Relaxed structures: CrNiP

In CrNiP, one P atom in 9 (9-fold site) was replaced by S or As. All runs used one cell of 27 atoms, in which the atoms and the lattice relaxed.

CrNiP (P-62m), spin-polarized, relaxed in r2SCAN:
{"group": "P-62m", "cell": {"a": 5.952, "c": 3.503}, "sites": [["Cr", "3g", 0, 0.4033, 0.5], ["Ni", "3f", 0, 0.7443, 0], ["P", "1b", 0, 0, 0.5], ["P", "2c", "1/3", "2/3", 0]]}

S substituting for P (9-fold site) in CrNiP (P-62m), 1 in 9, spin-polarized, relaxed in r2SCAN:
{"group": "R3m", "cell": {"a": 10.336, "c": 10.494}, "sites": [["Cr", "9b", 0.1986, 0.3973, 0.3336], ["Cr", "9b", 0.1992, 0.3984, 0.0002], ["Cr", "9b", 0.2008, 0.4016, 0.6661], ["Ni", "9b", 0.0855, 0.1711, 0.501], ["Ni", "9b", 0.0862, 0.1725, 0.1698], ["Ni", "9b", 0.0866, 0.1731, 0.8291], ["P", "3a", 0, 0, 0.3343], ["P", "3a", 0, 0, 0.6662], ["P", "18c", 0, 0.3335, 0.8334], ["S", "3a", 0, 0, 0.0001]]}

S substituting for P (9-fold site) in CrNiP (P-62m), 1 in 9, spin-polarized, relaxed in PBEsol (doubtful):
{"group": "R3m", "cell": {"a": 9.879, "c": 10.498}, "sites": [["Cr", "9b", 0.1961, 0.3922, 0.0013], ["Cr", "9b", 0.1963, 0.3926, 0.3326], ["Cr", "9b", 0.2012, 0.4024, 0.6664], ["Ni", "9b", 0.0847, 0.1694, 0.1696], ["Ni", "9b", 0.0849, 0.1698, 0.5011], ["Ni", "9b", 0.0854, 0.1708, 0.8298], ["P", "3a", 0, 0, 0.3358], ["P", "3a", 0, 0, 0.6655], ["P", "18c", 0.0002, 0.3335, 0.4995], ["S", "3a", 0, 0, 0.9994]]}

As substituting for P (9-fold site) in CrNiP (P-62m), 1 in 9, spin-polarized, relaxed in r2SCAN:
{"group": "R3m", "cell": {"a": 10.358, "c": 10.574}, "sites": [["As", "3a", 0, 0, 0.0006], ["Cr", "9b", 0.1966, 0.3932, 0.6658], ["Cr", "9b", 0.1983, 0.3965, 0.0003], ["Cr", "9b", 0.1991, 0.3981, 0.3337], ["Ni", "9b", 0.0849, 0.1698, 0.4991], ["Ni", "9b", 0.0869, 0.1738, 0.8287], ["Ni", "9b", 0.0871, 0.1742, 0.1724], ["P", "3a", 0, 0, 0.3337], ["P", "3a", 0, 0, 0.666], ["P", "18c", 0.0002, 0.3328, 0.5]]}

As substituting for P (9-fold site) in CrNiP (P-62m), 1 in 9, spin-polarized, relaxed in PBEsol:
{"group": "R3m", "cell": {"a": 9.89, "c": 10.565}, "sites": [["As", "3a", 0, 0, 0.0009], ["Cr", "9b", 0.1937, 0.3873, 0.6659], ["Cr", "9b", 0.1959, 0.3918, 0.0008], ["Cr", "9b", 0.1974, 0.3948, 0.3332], ["Ni", "9b", 0.0846, 0.1691, 0.4985], ["Ni", "9b", 0.0857, 0.1714, 0.8297], ["Ni", "9b", 0.0861, 0.1722, 0.172], ["P", "3a", 0, 0, 0.3339], ["P", "3a", 0, 0, 0.6654], ["P", "18c", 0.0001, 0.3339, 0.1666]]}
